Relaxed structures: Fe7Ni

A uniaxial stress strained Fe7Ni along [100]. Positive strain is tensile. Indices refer to the conventional cell of the ordered crystal (C2/m). On the cubic axes of the simpler crystal in which Fe and Ni aren't told apart, [100] is of the type <111>. The atoms and the rest of the lattice relaxed, so that the only stress is the imposed one.

Fe7Ni (C2/m), spin-polarized, relaxed in PBE (GPAW):
{"group": "C2/m", "cell": {"a": 4.948, "b": 16.2, "c": 2.468, "beta": 109.46}, "sites": [["Fe", "2b", 0, 0.5, 0], ["Fe", "4g", 0, 0.2493, 0], ["Fe", "8j", 0.2481, 0.3752, 0.4964], ["Ni", "2a", 0, 0, 0]]}

Fe7Ni (C2/m), -0.8% uniaxial strain along [100], spin-polarized, relaxed in PBE (GPAW):
{"group": "C2/m", "cell": {"a": 4.908, "b": 16.239, "c": 2.47, "beta": 109.29}, "sites": [["Fe", "2b", 0, 0.5, 0], ["Fe", "4g", 0, 0.2493, 0], ["Fe", "8j", 0.2482, 0.3752, 0.4965], ["Ni", "2a", 0, 0, 0]]}

Fe7Ni (C2/m), +0.8% uniaxial strain along [100], spin-polarized, relaxed in PBE (GPAW):
{"group": "C2/m", "cell": {"a": 4.987, "b": 16.161, "c": 2.467, "beta": 109.63}, "sites": [["Fe", "2b", 0, 0.5, 0], ["Fe", "4g", 0, 0.2493, 0], ["Fe", "8j", 0.2481, 0.3752, 0.4964], ["Ni", "2a", 0, 0, 0]]}

Fe7Ni (C2/m), +1.6% uniaxial strain along [100], spin-polarized, relaxed in PBE (GPAW):
{"group": "C2/m", "cell": {"a": 5.027, "b": 16.123, "c": 2.466, "beta": 109.81}, "sites": [["Fe", "2b", 0, 0.5, 0], ["Fe", "4g", 0, 0.2493, 0], ["Fe", "8j", 0.2481, 0.3752, 0.4964], ["Ni", "2a", 0, 0, 0]]}

Fe7Ni (C2/m), +1.6% uniaxial strain along [100], other dimensions held, spin-polarized, relaxed in PBE (GPAW):
{"group": "C2/m", "cell": {"a": 5.027, "b": 16.2, "c": 2.473, "beta": 109.74}, "sites": [["Fe", "2b", 0, 0.5, 0], ["Fe", "4g", 0, 0.2493, 0], ["Fe", "8j", 0.2481, 0.3752, 0.4967], ["Ni", "2a", 0, 0, 0]]}
